Crystal record: BiSc6InN8 (C2/m)

This crystal was derived from YSc6InN8 (C2/m; itself made from YSc3N4 by substitution) by replacing Y by Bi.

PBEsol: plane-wave DFT (VASP), gave the structure
SevenNet-0: machine-learned potential, relaxed for itself

Computing times, on virtual CPUs of a shared server
Method | k-points | One run
PBEsol (VASP) | 8×8×4 | 3.5 min on 16 CPUs
HSEsol (VASP) | 4×4×2 | 35 min on 16 CPUs
SevenNet-0 | n/a | under 1 s on 1 CPU
One run is the wall time to compute the 16-atom cell from scratch, at fixed geometry with those k-points, plus any analysis of its bands, orbitals and charges, which differs between methods.

The density of states is a broadened average over interpolated bands, and can be 20% or more from the value at the Fermi level itself.

The crystal is monoclinic (C2/m). Its primitive cell in fractional coordinates:
a, b, c = 5.619, 5.619, 9.149 Å; α, β, γ = 113.98°, 113.98°, 48.03°
N 0.5 0.5 0
N 0.7339 0.7339 0.8662
N 0.9993 0.9993 0.7413
N 0.2612 0.2612 0.6304
N 0.5 0.5 0.5
N 0.7388 0.7388 0.3696
N 0.0007 0.0007 0.2587
N 0.2661 0.2661 0.1338
Sc 0.247 0.247 0.8703
Sc 0.4985 0.4985 0.7433
Sc 0.7483 0.7483 0.6217
Sc 0.2517 0.2517 0.3783
Sc 0.5015 0.5015 0.2567
Sc 0.753 0.753 0.1297
Bi 0 0 0
In 0 0 0.5

Method | Formation energy (eV/atom) | Volume per atom (Å³) | Bulk modulus (GPa) | Density of states within 0.4 eV of E_F (states/eV per atom)
PBEsol | −1.369 | 12.02 | n/a | 0.09
SevenNet-0 | −1.323 | 12.17 | 206 | n/a

It has no band gap in PBEsol, and the states at the Fermi level are mainly Sc d.

At 0 K, SevenNet-0 finds no imaginary vibration in a supercell of 64 atoms.